Monoclinic ScGaNb2O8 from first principles

This crystal was derived from ScNbO4 (P2/c) by making a 1 + 1 superlattice of Sc and Ga (001) planes.

How was it computed?
We optimised the atoms and lattice with plane-wave HSE06 in VASP, keeping the symmetry. We then ran LAK (VASP) on the result. For comparison we relaxed it with r2SCAN (VASP) and the machine-learned potential MACE-MPA-0.

Computing times, on virtual CPUs of a shared Intel Xeon server
Method | k-points | One run
HSE06 (VASP) | 3×3×2 | 9.8 min on 16 CPUs
r2SCAN (VASP) | 5×5×4 | 4.6 min on 2 CPUs
LAK (VASP) | 5×5×4 | 5.1 min on 2 CPUs
HLE17 (VASP) | 5×5×4 | 6.3 min on 2 CPUs
r2SCANh (VASP) | 3×3×3 | 5.3 min on 16 CPUs
HSE06+BSE (VASP) | 5×5×4 | 17 min on 16 CPUs
MACE-MPA-0 | n/a | under 1 s on 1 CPU
One run is the wall time to compute the 12-atom cell from scratch, at fixed geometry with those k-points, plus any analysis of its bands, orbitals and charges, which differs between methods. Semilocal runs correct the energies, forces and stresses of HSE06 (VASP) for a coarse k-mesh, and a single run's time leaves them out. The time of a method with +BSE in its name includes its semilocal bands and screening, but not the run whose gap it borrows.

The HSE06 k-mesh is coarse, which can put its gap about 0.1 eV off.

Where are the atoms?
data_ScGaNb2O8
_symmetry_space_group_name_H-M 'P2'
_symmetry_Int_Tables_number 3
_cell_length_a 4.711
_cell_length_b 5.638
_cell_length_c 5.01
_cell_angle_alpha 90
_cell_angle_beta 90.21
_cell_angle_gamma 90
loop_
_atom_site_label
_atom_site_fract_x
_atom_site_fract_y
_atom_site_fract_z
O1 0.2309 0.1222 0.3283
O2 0.7644 0.8888 0.1536
O3 0.7313 0.3851 0.1783
O4 0.2899 0.6059 0.3208
Ga1 0 0.1757 0
Sc1 0 0.8251 0.5
Nb1 0.5 0.6807 0
Nb2 0.5 0.3147 0.5

Sc has 6 O at 2.05 to 2.18 Å; Nb has 6 O at 1.87 to 2.18 Å; Ga has 6 O at 1.95 to 2.11 Å.

What does the calculation predict?
Band gap (eV): HSE06 gives 4.68, r2SCAN gives 3.51, LAK gives 3.74
Formation energy (eV/atom): HSE06 gives −2.868, r2SCAN gives −3.002, MACE-MPA-0 gives −2.792
Volume per atom (Å³): HSE06 gives 11.09, r2SCAN gives 11.17, MACE-MPA-0 gives 11.60
Bulk modulus (GPa): MACE-MPA-0 gives 167
Harmonic-mean electron mass (m_e): r2SCAN gives 1.731, LAK gives 1.746

In HSE06 the gap is indirect; the valence edge is mainly O p. Excitons were added by the Bethe-Salpeter equation (HSE06+BSE, in VASP), on PBEsol bands moved rigidly to the gap of HSE06. In tests, such excitons' binding energies lay up to 35% above those of published calculations. The ions are held still. In a polar crystal their screening weakens the real binding, at times severalfold if it is well under 1 eV. The equation's k-mesh and limited bands can put its refractive index 5% off, or 10% near the absorption edge. HSE06's gap is often 1 to 3 eV too narrow in a wide-gap crystal, and about 1 eV in a thin film, which puts the excitons too low by as much, and an index up to 15% too high. In HSE06+BSE, the lowest direct exciton's binding energy is 0.54 eV, the lowest bright exciton's energy is 4.31 eV and the mean refractive index at 589 nm is 2.35. The binding energy counts from the smallest direct gap, and that exciton is bright.

What is known of its stability?
At 0 K, MACE-MPA-0 finds no imaginary vibration in a supercell of 48 atoms.